Trigonal NaRuF6 from first principles

The starting structure is a guess, made by putting other elements into another crystal's structure, and relaxing or resizing it with learned potentials.

The geometry is from r2SCAN (our DFT code, 500 eV cutoff) under symmetry constraints. Values from the hybrid HSE06 (our DFT code) and PBEsol (our DFT code) follow a separate relaxation.

Computing times, on virtual CPUs of a shared AMD EPYC server
Method | k-points | One run
r2SCAN (our DFT code) | 6×6×6 | 49 s on 1 CPU
r2SCAN (VASP) | 6×6×6 | not given
PBEsol (our DFT code) | 6×6×6 | 36 s on 1 CPU
MS2 (GPAW) | 6×6×6 | not given
r2SCAN+SOC (VASP) | 6×6×6 | not given
TASK (VASP) | 6×6×6 | not given
HSE06 (our DFT code) | 6×6×6 | 47 s on 6 CPUs
HISS (our DFT code) | 3×3×3 | 56 s on 1 CPU
One run is the wall time to compute the 8-atom cell from scratch, at fixed geometry with those k-points, plus any analysis of its bands, orbitals and charges, which differs between methods. Semilocal runs correct the energies, forces and stresses of HISS (our DFT code) for a coarse k-mesh, and a single run's time leaves them out.

Bulk NaRuF6 was computed with parallel spins. At its relaxed geometry under PBEsol, the lower of two antiparallel starts ends within 15 meV per magnetic atom, so the true order is left open.

The crystal is trigonal, R-3 (No. 148, hexagonal axes), with a = 5.231 Å, c = 14.742 Å. Its sites are F 18f (0.0489, 0.3702, 0.0931); Na 3a (0, 0, 0); Ru 3b (0, 0, 1/2).

At 0 K, r2SCAN finds no imaginary vibration at the zone centre.

Property | Method and value
Band gap (eV) | r2SCAN gives 2.07, HSE06 gives 3.77, PBEsol gives 1.22
Formation energy (eV/atom) | r2SCAN gives −2.327, HSE06 gives −2.229, PBEsol gives −2.088
Spin moment per atom (μB) | r2SCAN gives 0.38, HSE06 gives 0.38, PBEsol gives 0.38
Volume per atom (Å³) | r2SCAN gives 14.55, HSE06 gives 17.26, PBEsol gives 16.68

In r2SCAN the valence edge is mainly F p and Ru d; the conduction edge is mainly Ru d and F p. In VASP, r2SCAN gives a volume per atom of 14.08 Å³. The hybrid HISS in our DFT code disagrees on the band gap, giving 4.96 eV. PBEsol+DMFT in the program w2dynamics has no result, as its Monte Carlo chains stayed in different states.

The measured lattice constant a is 5.31 Å (quoted by Mazej et al., 2007), while r2SCAN gives 5.231 Å. The measured lattice constant c is 14.77 Å (quoted by Mazej et al., 2007), while r2SCAN gives 14.742 Å.